Relaxed structures: InAl3P2Sb2

Films of InAl3P2Sb2 with (11-20) faces were cut to different thicknesses. Each has the bulk's composition, and bare surfaces. Indices refer to the conventional cell of the ordered crystal (P3m1). The in-plane lattice was held at the bulk's, and all atoms relaxed.

InAl3P2Sb2 (P3m1), relaxed in PBEsol:
{"group": "P3m1", "cell": {"a": 4.168, "c": 13.751}, "sites": [["Al", "1b", "1/3", "2/3", 0.0006], ["Al", "1c", "2/3", "1/3", 0.2663], ["Al", "1c", "2/3", "1/3", 0.7344], ["In", "1b", "1/3", "2/3", 0.5009], ["P", "1b", "1/3", "2/3", 0.6875], ["P", "1c", "2/3", "1/3", 0.4387], ["Sb", "1b", "1/3", "2/3", 0.1935], ["Sb", "1c", "2/3", "1/3", 0.9282]]}

The (11-20) surface of InAl3P2Sb2 (P3m1), 4.2 Å film, relaxed in HSE06:
16
Lattice="13.7798 0 0 0 7.2386 0 0 0 15.0841" pbc="T T F"
Sb 11.25 1.259 6.104
Sb 1.007 6.058 6.117
P 7.969 6.139 6.337
P 4.412 1.014 6.623
Al 13.631 0.922 7.184
Al 3.384 6.27 7.222
Al 10.101 6.406 7.197
In 6.81 0.886 7.289
In 6.81 4.506 7.795
Al 3.384 2.651 7.862
Al 10.101 2.787 7.887
Al 13.631 4.541 7.9
P 4.412 4.633 8.461
P 7.969 2.52 8.747
Sb 1.007 2.439 8.967
Sb 11.25 4.878 8.98

The (11-20) surface of InAl3P2Sb2 (P3m1), 4.2 Å film, relaxed in PBEsol:
16
Lattice="13.7508 0 0 0 7.2193 0 0 0 15.0841" pbc="T T F"
Sb 11.233 1.246 6.087
Sb 1.007 6.051 6.099
P 7.953 6.137 6.328
P 4.404 0.998 6.594
Al 13.599 0.917 7.206
Al 3.374 6.241 7.235
Al 10.08 6.393 7.22
In 6.791 0.894 7.301
Al 3.374 2.631 7.849
In 6.791 4.504 7.783
Al 10.08 2.783 7.864
Al 13.599 4.527 7.878
P 4.404 4.608 8.49
P 7.953 2.527 8.756
Sb 1.007 2.442 8.985
Sb 11.233 4.856 8.997

The (11-20) surface of InAl3P2Sb2 (P3m1), 4.2 Å film, relaxed in r2SCAN:
16
Lattice="13.8045 0 0 0 7.2448 0 0 0 15.0841" pbc="T T F"
Sb 11.269 1.263 6.107
Sb 1.009 6.063 6.122
P 7.985 6.145 6.337
P 4.42 1.01 6.632
Al 13.655 0.926 7.178
Al 3.39 6.273 7.221
Al 10.118 6.412 7.192
In 6.822 0.887 7.291
In 6.822 4.509 7.793
Al 3.39 2.65 7.863
Al 10.118 2.79 7.892
Al 13.655 4.548 7.906
P 4.42 4.633 8.452
P 7.985 2.523 8.747
Sb 1.009 2.441 8.962
Sb 11.269 4.886 8.977

The (11-20) surface of InAl3P2Sb2 (P3m1), 6.3 Å film, relaxed in HSE06:
24
Lattice="13.7798 0 0 0 7.2386 0 0 0 17.1682" pbc="T T F"
Sb 11.126 1.403 6.143
Sb 1.014 5.826 6.15
P 7.811 5.915 6.336
P 4.323 1.281 6.536
Al 13.606 0.816 6.83
In 6.754 0.862 6.89
Al 10.005 6.403 6.857
Al 3.427 6.419 7.031
Al 10.31 2.261 8.584
Sb 1.004 2.434 8.584
Al 3.732 2.37 8.584
P 7.895 2.427 8.584
P 4.386 4.831 8.584
Sb 11.239 4.804 8.584
In 7.042 4.893 8.584
Al 0.174 4.992 8.584
Al 3.427 6.419 10.138
Al 13.606 0.816 10.338
In 6.754 0.862 10.278
Al 10.005 6.403 10.311
P 4.323 1.281 10.632
P 7.811 5.915 10.832
Sb 11.126 1.403 11.025
Sb 1.014 5.826 11.018

The (11-20) surface of InAl3P2Sb2 (P3m1), 6.3 Å film, relaxed in PBEsol:
24
Lattice="13.7508 0 0 0 7.2193 0 0 0 17.1682" pbc="T T F"
Sb 11.103 1.402 6.137
Sb 1.013 5.803 6.14
P 7.789 5.893 6.332
P 4.31 1.289 6.521
Al 13.57 0.8 6.863
In 6.733 0.851 6.914
Al 9.979 6.395 6.891
Al 3.414 6.412 7.05
Al 10.29 2.22 8.584
Sb 1.015 2.443 8.584
Al 3.744 2.358 8.584
P 7.882 2.433 8.584
P 4.381 4.811 8.584
Sb 11.228 4.768 8.584
In 7.026 4.896 8.584
Al 0.185 5.012 8.584
Al 3.414 6.412 10.119
Al 13.57 0.8 10.305
In 6.733 0.851 10.255
Al 9.979 6.395 10.277
P 4.31 1.289 10.648
P 7.789 5.893 10.837
Sb 11.103 1.402 11.031
Sb 1.013 5.803 11.028

The (11-20) surface of InAl3P2Sb2 (P3m1), 6.3 Å film, relaxed in r2SCAN:
24
Lattice="13.8045 0 0 0 7.2448 0 0 0 17.1682" pbc="T T F"
Sb 11.147 1.402 6.141
Sb 1.016 5.837 6.15
P 7.827 5.92 6.334
P 4.329 1.276 6.538
Al 13.633 0.827 6.821
Al 10.024 6.404 6.849
In 6.764 0.862 6.891
Al 3.435 6.419 7.028
Al 10.324 2.265 8.584
Sb 1.007 2.44 8.584
Al 3.737 2.372 8.584
P 7.912 2.433 8.584
P 4.393 4.831 8.584
Sb 11.257 4.808 8.584
In 7.052 4.898 8.584
Al 0.169 4.997 8.584
Al 3.435 6.419 10.14
Al 13.633 0.827 10.347
In 6.764 0.862 10.277
Al 10.024 6.404 10.319
P 4.329 1.276 10.631
P 7.827 5.92 10.834
Sb 11.147 1.402 11.027
Sb 1.016 5.837 11.019

The (11-20) surface of InAl3P2Sb2 (P3m1), 8.3 Å film, relaxed in HSE06:
32
Lattice="13.7798 0 0 0 7.2386 0 0 0 19.2523" pbc="T T F"
Sb 11.152 1.369 6.062
Sb 1.022 5.867 6.067
P 7.789 5.975 6.318
P 4.28 1.22 6.664
Al 13.595 0.789 6.903
Al 9.97 6.448 6.905
In 6.697 0.842 7.061
Al 3.349 6.389 7.199
Al 10.269 2.335 8.404
Al 0.081 4.921 8.38
In 7.011 4.858 8.469
Sb 0.985 2.433 8.619
Al 3.695 2.4 8.614
P 7.878 2.432 8.618
P 4.391 4.801 8.633
Sb 11.183 4.83 8.582
P 4.391 1.182 10.619
Al 3.695 6.019 10.639
Sb 0.985 6.052 10.633
P 7.878 6.052 10.634
Sb 11.183 1.211 10.67
In 7.011 1.238 10.784
Al 10.269 5.954 10.849
Al 0.081 1.301 10.872
Al 3.349 2.769 12.054
In 6.697 4.462 12.191
Al 9.97 2.829 12.347
Al 13.595 4.408 12.35
P 4.28 4.839 12.589
P 7.789 2.356 12.935
Sb 1.022 2.248 13.185
Sb 11.152 4.988 13.191

The (11-20) surface of InAl3P2Sb2 (P3m1), 8.3 Å film, relaxed in PBEsol:
32
Lattice="13.7508 0 0 0 7.2193 0 0 0 19.2523" pbc="T T F"
Sb 1.019 5.847 6.049
Sb 11.141 1.366 6.053
P 7.77 5.961 6.323
P 4.257 1.22 6.663
Al 13.562 0.765 6.948
Al 9.943 6.453 6.947
In 6.667 0.83 7.099
Al 3.321 6.376 7.233
Al 10.252 2.31 8.397
Al 0.084 4.925 8.371
In 7.002 4.855 8.478
Sb 0.993 2.437 8.632
Al 3.7 2.391 8.627
P 7.866 2.435 8.621
P 4.392 4.779 8.633
Sb 11.164 4.805 8.591
P 4.392 1.169 10.619
Sb 0.993 6.047 10.62
Al 3.7 6 10.625
P 7.866 6.044 10.631
Sb 11.164 1.196 10.661
In 7.002 1.246 10.774
Al 0.084 1.315 10.882
Al 10.252 5.919 10.856
Al 3.321 2.767 12.019
In 6.667 4.44 12.154
Al 9.943 2.843 12.305
Al 13.562 4.374 12.304
P 4.257 4.829 12.589
P 7.77 2.352 12.929
Sb 1.019 2.237 13.203
Sb 11.141 4.976 13.2

The (11-20) surface of InAl3P2Sb2 (P3m1), 8.3 Å film, relaxed in r2SCAN:
32
Lattice="13.8045 0 0 0 7.2448 0 0 0 19.2523" pbc="T T F"
Sb 11.17 1.371 6.061
Sb 1.024 5.872 6.068
P 7.805 5.979 6.315
P 4.292 1.217 6.669
Al 13.622 0.798 6.883
Al 9.99 6.447 6.891
In 6.713 0.842 7.063
Al 3.361 6.389 7.185
Al 10.284 2.338 8.408
Al 0.079 4.926 8.386
In 7.019 4.864 8.469
Sb 0.986 2.435 8.607
Al 3.698 2.403 8.614
P 7.895 2.438 8.618
P 4.394 4.806 8.628
Sb 11.203 4.835 8.574
P 4.394 1.184 10.624
Al 3.698 6.025 10.638
Sb 0.986 6.057 10.645
P 7.895 6.061 10.635
Sb 11.203 1.212 10.678
In 7.019 1.241 10.783
Al 10.284 5.96 10.845
Al 0.079 1.304 10.867
Al 3.361 2.767 12.067
In 6.713 4.464 12.19
Al 9.99 2.825 12.362
Al 13.622 4.42 12.369
P 4.292 4.839 12.584
P 7.805 2.356 12.937
Sb 1.024 2.25 13.184
Sb 11.17 4.993 13.191

The (11-20) surface of InAl3P2Sb2 (P3m1), 10.4 Å film, relaxed in HSE06:
40
Lattice="13.7798 0 0 0 7.2386 0 0 0 21.3364" pbc="T T F"
Sb 11.125 1.372 6.05
Sb 1.029 5.843 6.089
P 7.75 5.949 6.34
P 4.257 1.225 6.717
Al 13.582 0.781 6.836
Al 9.944 6.439 6.854
In 6.675 0.831 7.04
Al 3.328 6.396 7.25
Al 10.257 2.335 8.404
Al 0.087 4.922 8.413
Sb 0.981 2.437 8.513
Sb 11.186 4.819 8.494
In 6.975 4.865 8.523
P 7.869 2.451 8.563
Al 3.675 2.397 8.678
P 4.368 4.797 8.698
Al 0.023 1.239 10.668
P 4.391 1.22 10.668
In 7.003 1.249 10.668
Sb 11.14 1.23 10.668
Sb 1.01 6.027 10.668
P 7.818 6.034 10.668
Al 10.201 6.002 10.668
Al 3.721 6.053 10.668
P 4.368 4.797 12.639
Al 3.675 2.397 12.658
Sb 0.981 2.437 12.823
P 7.869 2.451 12.773
Sb 11.186 4.819 12.842
In 6.975 4.865 12.813
Al 10.257 2.335 12.932
Al 0.087 4.922 12.924
Al 3.328 6.396 14.086
In 6.675 0.831 14.296
Al 13.582 0.781 14.5
Al 9.944 6.439 14.482
P 4.257 1.225 14.62
P 7.75 5.949 14.996
Sb 1.029 5.843 15.247
Sb 11.125 1.372 15.286

The (11-20) surface of InAl3P2Sb2 (P3m1), 10.4 Å film, relaxed in PBEsol:
40
Lattice="13.7508 0 0 0 7.2193 0 0 0 21.3364" pbc="T T F"
Sb 11.106 1.375 6.048
Sb 1.024 5.817 6.083
P 7.729 5.932 6.347
P 4.235 1.225 6.716
Al 13.542 0.757 6.877
Al 9.916 6.444 6.897
In 6.645 0.815 7.083
Al 3.297 6.388 7.29
Al 10.238 2.312 8.405
Al 0.093 4.926 8.417
Sb 0.988 2.44 8.513
Sb 11.169 4.796 8.499
In 6.96 4.861 8.531
P 7.854 2.453 8.569
Al 3.677 2.388 8.689
P 4.364 4.776 8.702
Al 0.028 1.245 10.668
P 4.394 1.211 10.668
Sb 11.12 1.22 10.668
In 6.997 1.251 10.668
Sb 1.029 6.019 10.668
Al 3.736 6.035 10.668
P 7.799 6.022 10.668
Al 10.179 5.975 10.668
Al 3.677 2.388 12.647
P 4.364 4.776 12.634
Sb 0.988 2.44 12.823
P 7.854 2.453 12.767
Sb 11.169 4.796 12.838
In 6.96 4.861 12.805
Al 10.238 2.312 12.931
Al 0.093 4.926 12.92
Al 3.297 6.388 14.046
In 6.645 0.815 14.254
Al 9.916 6.444 14.44
Al 13.542 0.757 14.459
P 4.235 1.225 14.62
P 7.729 5.932 14.989
Sb 11.106 1.375 15.289
Sb 1.024 5.817 15.254

The (11-20) surface of InAl3P2Sb2 (P3m1), 10.4 Å film, relaxed in r2SCAN:
40
Lattice="13.8045 0 0 0 7.2448 0 0 0 21.3364" pbc="T T F"
Sb 11.145 1.371 6.047
Sb 1.032 5.85 6.086
P 7.767 5.953 6.337
P 4.269 1.221 6.718
Al 13.609 0.788 6.822
Al 9.963 6.44 6.842
In 6.69 0.83 7.041
Al 3.34 6.396 7.237
Al 10.272 2.338 8.404
Al 0.083 4.926 8.41
Sb 0.982 2.44 8.507
Sb 11.205 4.824 8.489
In 6.985 4.871 8.523
P 7.885 2.456 8.563
Al 3.68 2.4 8.675
P 4.373 4.801 8.694
Al 0.022 1.242 10.668
P 4.393 1.222 10.668
Sb 11.162 1.231 10.668
In 7.009 1.252 10.668
Sb 1.009 6.032 10.668
P 7.835 6.042 10.668
Al 10.217 6.007 10.668
Al 3.723 6.057 10.668
P 4.373 4.801 12.642
Al 3.68 2.4 12.661
Sb 0.982 2.44 12.829
P 7.885 2.456 12.774
Sb 11.205 4.824 12.847
In 6.985 4.871 12.814
Al 10.272 2.338 12.933
Al 0.083 4.926 12.926
Al 3.34 6.396 14.1
In 6.69 0.83 14.296
Al 13.609 0.788 14.514
Al 9.963 6.44 14.494
P 4.269 1.221 14.619
P 7.767 5.953 14.999
Sb 11.145 1.371 15.289
Sb 1.032 5.85 15.251
